Relaxed structures: Ni

Films of Ni were cut with (001), (110), (111) or (311) faces. Each has the bulk's composition, and bare surfaces. The in-plane lattice was held at the bulk's, and all atoms relaxed.

The (001) surface of Ni (Fm-3m), 8.7 Å film, spin-polarized, relaxed in PBEsol:
5
Lattice="2.4497 0 0 0 2.4497 0 0 0 19.9282" pbc="T T F"
Ni 1.225 1.225 6.552
Ni 0 0 8.219
Ni 1.225 1.225 9.964
Ni 0 0 11.709
Ni 1.225 1.225 13.376

The (110) surface of Ni (Fm-3m), 9.8 Å film, spin-polarized, relaxed in PBEsol:
8
Lattice="3.4643 0 0 0 2.4497 0 0 0 21.5732" pbc="T T F"
Ni 1.732 1.225 6.602
Ni 0 0 7.7
Ni 1.732 1.225 8.955
Ni 0 0 10.186
Ni 1.732 1.225 11.387
Ni 0 0 12.618
Ni 1.732 1.225 13.873
Ni 0 0 14.971

The (311) surface of Ni (Fm-3m), 9.4 Å film, spin-polarized, relaxed in PBEsol:
9
Lattice="4.2429 0 0 -0.7072 2.3454 0 0 0 21.3557" pbc="T T F"
Ni 2.099 0.633 6.622
Ni -0.016 1.274 7.512
Ni 2.135 1.923 8.605
Ni 0.71 0.214 9.631
Ni 2.829 0.853 10.678
Ni 0.704 1.492 11.725
Ni 2.815 2.128 12.75
Ni 1.431 0.431 13.844
Ni 3.558 1.073 14.734
